Relaxed structures: GaSe

In GaSe, one Se atom in 16 (site 2 of 2) was replaced by Cd, In or Au. All runs used one cell of 32 atoms, in which the atoms and the lattice relaxed.

GaSe (P-6m2), relaxed in HSE06+D3(BJ):
{"group": "P-6m2", "cell": {"a": 3.73, "c": 15.65}, "sites": [["Ga", "2g", 0, 0, 0.0776], ["Ga", "2h", "1/3", "2/3", 0.4224], ["Se", "2g", 0, 0, 0.3486], ["Se", "2i", "2/3", "1/3", 0.1515]]}

Cd substituting for Se (site 2 of 2) in GaSe (P-6m2), 1 in 16, relaxed in r2SCAN+D3(BJ):
{"group": "P3m1", "cell": {"a": 7.541, "c": 15.741}, "sites": [["Cd", "1a", 0, 0, 0.1827], ["Ga", "1b", "1/3", "2/3", 0.4146], ["Ga", "1b", "1/3", "2/3", 0.5709], ["Ga", "1c", "2/3", "1/3", 0.0793], ["Ga", "1c", "2/3", "1/3", 0.925], ["Ga", "3d", 0.1642, 0.3284, 0.0811], ["Ga", "3d", 0.1666, 0.3332, 0.9259], ["Ga", "3d", 0.3334, 0.1667, 0.574], ["Ga", "3d", 0.3348, 0.1674, 0.4201], ["Se", "1a", 0, 0, 0.852], ["Se", "1c", "2/3", "1/3", 0.3467], ["Se", "1c", "2/3", "1/3", 0.6464], ["Se", "3d", 0.0009, 0.5004, 0.1513], ["Se", "3d", 0.1632, 0.3264, 0.3444], ["Se", "3d", 0.1675, 0.3351, 0.6453], ["Se", "3d", 0.5004, 0.0008, 0.8521]]}

Cd substituting for Se (site 2 of 2) in GaSe (P-6m2), 1 in 16, relaxed in rVV10:
{"group": "P3m1", "cell": {"a": 7.738, "c": 15.78}, "sites": [["Cd", "1a", 0, 0, 0.1867], ["Ga", "1b", "1/3", "2/3", 0.4148], ["Ga", "1b", "1/3", "2/3", 0.5743], ["Ga", "1c", "2/3", "1/3", 0.0789], ["Ga", "1c", "2/3", "1/3", 0.9217], ["Ga", "3d", 0.1642, 0.3283, 0.0809], ["Ga", "3d", 0.1663, 0.3325, 0.9222], ["Ga", "3d", 0.3333, 0.1667, 0.5772], ["Ga", "3d", 0.3351, 0.1675, 0.4204], ["Se", "1a", 0, 0, 0.8466], ["Se", "1c", "2/3", "1/3", 0.3455], ["Se", "1c", "2/3", "1/3", 0.6507], ["Se", "3d", 0.0005, 0.5003, 0.1524], ["Se", "3d", 0.1628, 0.3256, 0.3434], ["Se", "3d", 0.1672, 0.3344, 0.6496], ["Se", "3d", 0.5007, 0.0014, 0.8475]]}

Cd substituting for Se (site 2 of 2) in GaSe (P-6m2), 1 in 16, relaxed in HSE06+D3(BJ):
{"group": "P3m1", "cell": {"a": 7.473, "c": 15.448}, "sites": [["Cd", "1a", 0, 0, 0.1905], ["Ga", "1b", "1/3", "2/3", 0.4139], ["Ga", "1b", "1/3", "2/3", 0.5733], ["Ga", "1c", "2/3", "1/3", 0.0803], ["Ga", "1c", "2/3", "1/3", 0.9229], ["Ga", "3d", 0.1639, 0.3279, 0.0807], ["Ga", "3d", 0.1671, 0.3342, 0.9228], ["Ga", "3d", 0.3335, 0.1667, 0.5765], ["Ga", "3d", 0.3353, 0.1676, 0.4197], ["Se", "1a", 0, 0, 0.8477], ["Se", "1c", "2/3", "1/3", 0.344], ["Se", "1c", "2/3", "1/3", 0.6506], ["Se", "3d", 0.0011, 0.5005, 0.1537], ["Se", "3d", 0.1627, 0.3254, 0.3419], ["Se", "3d", 0.1675, 0.3349, 0.6495], ["Se", "3d", 0.5008, 0.0017, 0.8474]]}

In substituting for Se (site 2 of 2) in GaSe (P-6m2), 1 in 16, relaxed in r2SCAN+D3(BJ):
{"group": "P3m1", "cell": {"a": 7.528, "c": 15.919}, "sites": [["Ga", "1b", "1/3", "2/3", 0.4202], ["Ga", "1b", "1/3", "2/3", 0.574], ["Ga", "1c", "2/3", "1/3", 0.0771], ["Ga", "1c", "2/3", "1/3", 0.9242], ["Ga", "3d", 0.1655, 0.331, 0.0775], ["Ga", "3d", 0.1677, 0.3354, 0.924], ["Ga", "3d", 0.3325, 0.1663, 0.5741], ["Ga", "3d", 0.3335, 0.1668, 0.4214], ["In", "1a", 0, 0, 0.1847], ["Se", "1a", 0, 0, 0.8528], ["Se", "1c", "2/3", "1/3", 0.3493], ["Se", "1c", "2/3", "1/3", 0.6453], ["Se", "3d", 0.0003, 0.5001, 0.1493], ["Se", "3d", 0.1651, 0.3302, 0.3475], ["Se", "3d", 0.1665, 0.3329, 0.6461], ["Se", "3d", 0.501, 0.002, 0.8509]]}

In substituting for Se (site 2 of 2) in GaSe (P-6m2), 1 in 16, relaxed in rVV10:
{"group": "P3m1", "cell": {"a": 7.725, "c": 15.944}, "sites": [["Ga", "1b", "1/3", "2/3", 0.42], ["Ga", "1b", "1/3", "2/3", 0.5771], ["Ga", "1c", "2/3", "1/3", 0.0771], ["Ga", "1c", "2/3", "1/3", 0.921], ["Ga", "3d", 0.1637, 0.3274, 0.0773], ["Ga", "3d", 0.1672, 0.3344, 0.9201], ["Ga", "3d", 0.3328, 0.1664, 0.5775], ["Ga", "3d", 0.3344, 0.1672, 0.422], ["In", "1a", 0, 0, 0.1894], ["Se", "1a", 0, 0, 0.8469], ["Se", "1c", "2/3", "1/3", 0.3478], ["Se", "1c", "2/3", "1/3", 0.65], ["Se", "3d", 0.0006, 0.5003, 0.15], ["Se", "3d", 0.1647, 0.3294, 0.3468], ["Se", "3d", 0.1664, 0.3328, 0.6504], ["Se", "3d", 0.5013, 0.0025, 0.846]]}

Au substituting for Se (site 2 of 2) in GaSe (P-6m2), 1 in 16, spin-polarized, relaxed in r2SCAN+D3(BJ):
{"group": "P3m1", "cell": {"a": 7.527, "c": 15.785}, "sites": [["Au", "1a", 0, 0, 0.1616], ["Ga", "1b", "1/3", "2/3", 0.4166], ["Ga", "1b", "1/3", "2/3", 0.5717], ["Ga", "1c", "2/3", "1/3", 0.0801], ["Ga", "1c", "2/3", "1/3", 0.9264], ["Ga", "3d", 0.1656, 0.3312, 0.0809], ["Ga", "3d", 0.1664, 0.3327, 0.9264], ["Ga", "3d", 0.3331, 0.1666, 0.5739], ["Ga", "3d", 0.3335, 0.1668, 0.4203], ["Se", "1a", 0, 0, 0.8528], ["Se", "1c", "2/3", "1/3", 0.3479], ["Se", "1c", "2/3", "1/3", 0.6464], ["Se", "3d", 0.0003, 0.5001, 0.1524], ["Se", "3d", 0.1645, 0.329, 0.3457], ["Se", "3d", 0.1674, 0.3348, 0.6458], ["Se", "3d", 0.5002, 0.0005, 0.8534]]}

Au substituting for Se (site 2 of 2) in GaSe (P-6m2), 1 in 16, spin-polarized, relaxed in rVV10:
{"group": "P3m1", "cell": {"a": 7.718, "c": 15.72}, "sites": [["Au", "1a", 0, 0, 0.1704], ["Ga", "1b", "1/3", "2/3", 0.414], ["Ga", "1b", "1/3", "2/3", 0.5735], ["Ga", "1c", "2/3", "1/3", 0.0809], ["Ga", "1c", "2/3", "1/3", 0.9237], ["Ga", "3d", 0.1629, 0.3258, 0.0828], ["Ga", "3d", 0.1649, 0.3297, 0.9239], ["Ga", "3d", 0.333, 0.1665, 0.5765], ["Ga", "3d", 0.3336, 0.1668, 0.4192], ["Se", "1a", 0, 0, 0.8463], ["Se", "1c", "2/3", "1/3", 0.3451], ["Se", "1c", "2/3", "1/3", 0.6506], ["Se", "3d", 0.0001, 0.5, 0.8498], ["Se", "3d", 0.0002, 0.5001, 0.1543], ["Se", "3d", 0.1634, 0.3268, 0.3421], ["Se", "3d", 0.1675, 0.3349, 0.6499]]}
